Relaxed structures: Cr2V2O7

One point defect at a time was put into Cr2V2O7: V-on-Cr antisite; O interstitial. The perfect cell has 33 atoms. Its lattice was held, and the atoms relaxed.

Cr2V2O7 (C2/m), spin-polarized, relaxed in PBE (Quantum ESPRESSO):
{"group": "C2/m", "cell": {"a": 6.025, "b": 8.699, "c": 5.061, "beta": 99.12}, "sites": [["Cr", "4g", 0, 0.1823, 0], ["O", "2d", 0, 0.5, 0.5], ["O", "4i", 0.0777, 0, 0.2594], ["O", "8j", 0.2269, 0.3255, 0.1954], ["V", "4i", 0.2441, 0, 0.612]]}

A neutral V-on-Cr antisite in Cr2V2O7 (C2/m), 33-atom cell, spin-polarized, relaxed in PBE (Quantum ESPRESSO):
{"group": "C2", "cell": {"a": 12.573, "b": 8.699, "c": 7.228, "beta": 96.37}, "sites": [["Cr", "2b", 0, 0.5165, 0.5], ["Cr", "4c", 0.1657, 0.6507, 0.8334], ["Cr", "4c", 0.1689, 0.0153, 0.8341], ["O", "2a", 0, 0.3299, 0], ["O", "4c", 0.01, 0.6604, 0.7165], ["O", "4c", 0.0126, 0.013, 0.721], ["O", "4c", 0.0607, 0.332, 0.3643], ["O", "4c", 0.106, 0.833, 0.9718], ["O", "4c", 0.1552, 0.507, 0.6182], ["O", "4c", 0.1587, 0.1567, 0.6166], ["O", "4c", 0.1663, 0.8377, 0.3333], ["O", "4c", 0.1756, 0.5068, 0.0503], ["O", "4c", 0.1784, 0.1583, 0.0496], ["O", "4c", 0.2271, 0.8326, 0.6947], ["V", "2b", 0, 0.1459, 0.5], ["V", "4c", 0.044, 0.8354, 0.199], ["V", "4c", 0.1224, 0.3314, 0.1344], ["V", "4c", 0.211, 0.3334, 0.5336]]}

A neutral O interstitial in Cr2V2O7 (C2/m), 33-atom cell, spin-polarized, relaxed in PBE (Quantum ESPRESSO):
34
Lattice="-5.1386 0 -5.0837 -3.8976 -4.3495 4.9322 -3.8976 4.3495 4.9322" pbc="T T T"
O -4.837 -0.023 -3.736
O -2.538 -0.063 -2.336
V -4.228 -0.088 -1.977
O -6.235 0.066 -1.441
O -7.458 -2.587 -1.35
O -7.278 2.804 -1.159
O -4.219 1.437 -1
Cr -6.052 1.559 -0.093
Cr -6.039 -2.008 -0.014
O -7.874 1.456 0.794
O -7.825 -1.618 0.924
O -4.805 2.754 0.948
O -4.507 -2.451 1.275
O -5.853 0.057 1.254
V -7.879 -0.047 1.814
V -1.822 0.009 1.961
O -9.552 0.012 2.267
O -3.473 0.023 2.459
V -11.195 0.058 2.904
V -5.135 0.005 2.953
O -7.201 -0.025 3.582
O -5.127 1.507 3.935
O -8.196 2.702 3.856
O -5.144 -1.48 3.988
Cr -3.943 -2.765 4.872
Cr -6.946 -1.619 4.913
Cr -3.901 2.777 4.881
Cr -6.885 1.639 4.962
O -9.882 0.501 5.064
O -5.72 -2.86 5.892
O -5.678 2.875 5.868
O -6.769 -0.012 6.202
V -8.886 0.111 6.518
O -8.048 0.012 8.597
